KNbS2 (P-6m2)

The starting structure is a calculated one from the Open Quantum Materials Database.

Method
The geometry is from r2SCAN (VASP, 450 eV cutoff) under symmetry constraints. Single-point runs followed with the hybrid HSE06 (Quantum ESPRESSO).

Computing times, on virtual CPUs of a shared AMD EPYC server
Method | k-points | One run
r2SCAN (VASP) | 9×9×4 | not given
rSCAN (Quantum ESPRESSO) | 9×9×4 | 4.3 min on 1 CPU
HSE03 (VASP) | 5×5×2 | not given
HSE06 (Quantum ESPRESSO) | 5×5×2 | 6.9 min on 2 CPUs
RPA@r2SCAN (VASP) | n/a | not given
PBEsol+DMFT (w2dynamics) | 18×18×6 | not given
One run is the wall time to compute the 4-atom cell from scratch, at fixed geometry with those k-points, plus any analysis of its bands, orbitals and charges, which differs between methods. The RPA's time for a cell covers about twenty starts of its program, on the primitive cell and several k-meshes, which count as one run. DMFT's k-points and times are for primitive cells, which can have fewer atoms, and one run covers its bands and all the iterations of its loop.

The formation energy's elemental references include the S8 molecule. For the thermal conductivity, force constants were fitted to randomly displaced supercells, with k-meshes of their own, for the phonons' Boltzmann equation with three-phonon, four-phonon and isotope scattering. The crystal is perfect, ordered and at its 0 K volume, and conduction and scattering by electrons are left out. With r2SCAN or PBEsol, half of about 90 measured crystals came within a fifth and nine in ten within a factor of 2, not counting the softest and most anharmonic, for which no value is given. Where no program gave Born charges under r2SCAN, PBEsol's were used, which in eleven tests changed a value by up to 4%. A learned potential lacks long-range dipole forces, and is typically 10 to 25% from DFT.

Properties
Band gap (eV): r2SCAN gives 0.97, HSE06 gives 1.31
Formation energy (eV/atom): r2SCAN gives −1.399
Volume per atom (Å³): r2SCAN gives 20.13
Mean lattice thermal conductivity at 300 K (W/(m K)): r2SCAN gives 14.4

In r2SCAN the gap is indirect; the valence edge is mainly Nb d; the conduction edge is mainly Nb d. MN12-L in the program VASP has no result, as it failed a test of convergence. Dynamical mean-field theory (PBEsol+DMFT in w2dynamics; U = 3 eV and J = 0.48 eV on Nb d; a static U of 3 eV on S p) describes the paramagnet at 600 K. Such results depend on U and J, and a gap is typically 0.6 eV off. The paramagnet is an insulator, whose states are 84% Nb d just below the gap and 66% just above. It has a gap of about 0.9 eV and no large unscreened d moment.

Stability
At 0 K, r2SCAN finds no imaginary vibration at the zone centre. The RPA's numerical error is about 5 meV per atom in a crystal with a clear gap and 15 in one without, or at times three times that, so it doesn't resolve smaller differences. In RPA@r2SCAN (VASP), at the r2SCAN geometry, this crystal's formation energy from the elements is −1.429 eV/atom.

Structure
{"space_group": "P-6m2 (No. 187)", "abc_angstrom": [3.459, 3.459, 7.772], "angles": [90, 90, 120], "sites": [["S", "2g", 0, 0, 0.3025], ["K", "1e", 0.6667, 0.3333, 0], ["Nb", "1f", 0.6667, 0.3333, 0.5]]}